Computed properties of Zr3PtCu2Al3 (P-62m)

This crystal was derived from Zr3NiCu2Al3 (P-62m) by replacing Ni by Pt.

How was it computed?
Our DFT code relaxed the cell in r2SCAN, with our DFT code's soft PAW datasets, plane waves to 500 eV, Gaussian smearing of 0.1 eV. A copy was also relaxed with the hybrid HSE06 (our DFT code).

Computing times, on virtual CPUs of a shared AMD EPYC server
Method | k-points | One run
r2SCAN (our DFT code) | 5×5×8 | 54 s on 1 CPU
rMS-RPBEl (VASP) | 5×5×8 | not given
MS2 (GPAW) | 5×5×8 | not given
HSE06 (our DFT code) | 5×5×8 | 96 s on 4 CPUs
HSE12s+SOC (our DFT code) | 5×5×8 | 4.3 min on 16 CPUs
One run is the wall time to compute the 9-atom cell from scratch, at fixed geometry with those k-points, plus any analysis of its bands, orbitals and charges, which differs between methods.

The resistivity is only the part that phonons cause in a perfect, ordered crystal, by the Boltzmann equation with harmonic phonons and no thermal expansion. In tests, half of 74 compounds measured 1.1 to 2 times r2SCAN's value, or 1.2 to 2.1 times PBEsol's, in part from their defects. A quarter measured more, carbides often several times as much, and a few about a third less than was computed. Spin-orbit coupling is left out, and can matter with Pt: in tests with Ta, W, Re, Ir and Pt, leaving it out put the resistivity 4 to 36% low. The mean over directions is the inverse of the mean conductivity, and is near a polycrystal's value. HSE06 tends to make a metal's bands too wide and its moments too large, so a GGA is often nearer to measurement.

Where are the atoms?
The crystal is hexagonal (P-62m). Its primitive cell in POSCAR format:
Zr3PtCu2Al3
1.0
6.5945 0 0
-3.2973 5.711 0
0 0 4.0461
Al Pt Cu Zr
3 1 2 3
Direct
0 0.2497 0.5
0.2497 0 0.5
0.7503 0.7503 0.5
0 0 0
0.6667 0.3333 0.5
0.3333 0.6667 0.5
0 0.579 0
0.579 0 0
0.421 0.421 0

What is known of its stability?
At 0 K, r2SCAN finds no imaginary vibration in a supercell of 108 atoms.

What does the calculation predict?
Formation energy (eV/atom): r2SCAN gives −0.721, HSE06 gives −0.723
Volume per atom (Å³): r2SCAN gives 16.93, HSE06 gives 16.95
Resistivity from phonons at 300 K (mean over directions), in μΩ cm: r2SCAN gives 47.6
Bulk modulus (GPa): HSE06 gives 140

It has no band gap in r2SCAN. It has none in HSE06 or HSE12s+SOC either.